Relaxed structures: Sc2Pt9Bi

In Sc2Pt9Bi, one Pt atom in 18 (site 3 of 4) was replaced by Co or Pd. All runs used one cell of 24 atoms, in which the atoms and the lattice relaxed.

Sc2Pt9Bi (P4/mmm), relaxed in PBEsol:
{"group": "P4/mmm", "cell": {"a": 3.99, "c": 12.094}, "sites": [["Bi", "1a", 0, 0, 0], ["Pt", "1c", 0.5, 0.5, 0], ["Pt", "2e", 0, 0.5, 0.5], ["Pt", "2h", 0.5, 0.5, 0.3377], ["Pt", "4i", 0, 0.5, 0.178], ["Sc", "2g", 0, 0, 0.3406]]}

Sc2Pt9Bi (P4/mmm), relaxed in r2SCAN:
{"group": "P4/mmm", "cell": {"a": 4.014, "c": 12.186}, "sites": [["Bi", "1a", 0, 0, 0], ["Pt", "1c", 0.5, 0.5, 0], ["Pt", "2e", 0, 0.5, 0.5], ["Pt", "2h", 0.5, 0.5, 0.3377], ["Pt", "4i", 0, 0.5, 0.1782], ["Sc", "2g", 0, 0, 0.3406]]}

Co substituting for Pt (site 3 of 4) in Sc2Pt9Bi (P4/mmm), 1 in 18, spin-polarized, relaxed in PBEsol:
{"group": "I4mm", "cell": {"a": 5.624, "c": 24.146}, "sites": [["Bi", "4b", 0, 0.5, 0.0008], ["Co", "2a", 0, 0, 0.1683], ["Pt", "2a", 0, 0, 0.0009], ["Pt", "2a", 0, 0, 0.3304], ["Pt", "2a", 0, 0, 0.4994], ["Pt", "2a", 0, 0, 0.6685], ["Pt", "2a", 0, 0, 0.8308], ["Pt", "8c", 0.2472, 0.2472, 0.091], ["Pt", "8c", 0.2481, 0.2481, 0.2483], ["Pt", "8c", 0.2498, 0.2498, 0.9109], ["Sc", "4b", 0, 0.5, 0.1703], ["Sc", "4b", 0, 0.5, 0.3292]]}

Co substituting for Pt (site 3 of 4) in Sc2Pt9Bi (P4/mmm), 1 in 18, spin-polarized, relaxed in r2SCAN (doubtful):
{"group": "I4mm", "cell": {"a": 5.665, "c": 24.335}, "sites": [["Bi", "4b", 0, 0.5, 0.0001], ["Co", "2a", 0, 0, 0.1691], ["Pt", "2a", 0, 0, 0.002], ["Pt", "2a", 0, 0, 0.3301], ["Pt", "2a", 0, 0, 0.4991], ["Pt", "2a", 0, 0, 0.6683], ["Pt", "2a", 0, 0, 0.8313], ["Pt", "8c", 0.2473, 0.2473, 0.0912], ["Pt", "8c", 0.2486, 0.2486, 0.2482], ["Pt", "8c", 0.2498, 0.2498, 0.9109], ["Sc", "4b", 0, 0.5, 0.1703], ["Sc", "4b", 0, 0.5, 0.3292]]}

Pd substituting for Pt (site 3 of 4) in Sc2Pt9Bi (P4/mmm), 1 in 18, relaxed in PBEsol:
{"group": "I4mm", "cell": {"a": 5.639, "c": 24.21}, "sites": [["Bi", "4b", 0, 0.5, 0.0004], ["Pd", "2a", 0, 0, 0.1689], ["Pt", "2a", 0, 0, 0.0004], ["Pt", "2a", 0, 0, 0.3309], ["Pt", "2a", 0, 0, 0.4986], ["Pt", "2a", 0, 0, 0.6687], ["Pt", "2a", 0, 0, 0.8315], ["Pt", "8c", 0.2498, 0.2498, 0.911], ["Pt", "8c", 0.2499, 0.2499, 0.2501], ["Pt", "8c", 0.25, 0.25, 0.089], ["Sc", "4b", 0, 0.5, 0.1703], ["Sc", "4b", 0, 0.5, 0.3297]]}

Pd substituting for Pt (site 3 of 4) in Sc2Pt9Bi (P4/mmm), 1 in 18, relaxed in r2SCAN:
{"group": "I4mm", "cell": {"a": 5.672, "c": 24.407}, "sites": [["Bi", "4b", 0, 0.5, 0.0005], ["Pd", "2a", 0, 0, 0.1688], ["Pt", "2a", 0, 0, 0.0006], ["Pt", "2a", 0, 0, 0.3309], ["Pt", "2a", 0, 0, 0.4981], ["Pt", "2a", 0, 0, 0.6687], ["Pt", "2a", 0, 0, 0.8316], ["Pt", "8c", 0.2498, 0.2498, 0.9109], ["Pt", "8c", 0.2499, 0.2499, 0.589], ["Pt", "8c", 0.25, 0.25, 0.2501], ["Sc", "4b", 0, 0.5, 0.1703], ["Sc", "4b", 0, 0.5, 0.3297]]}
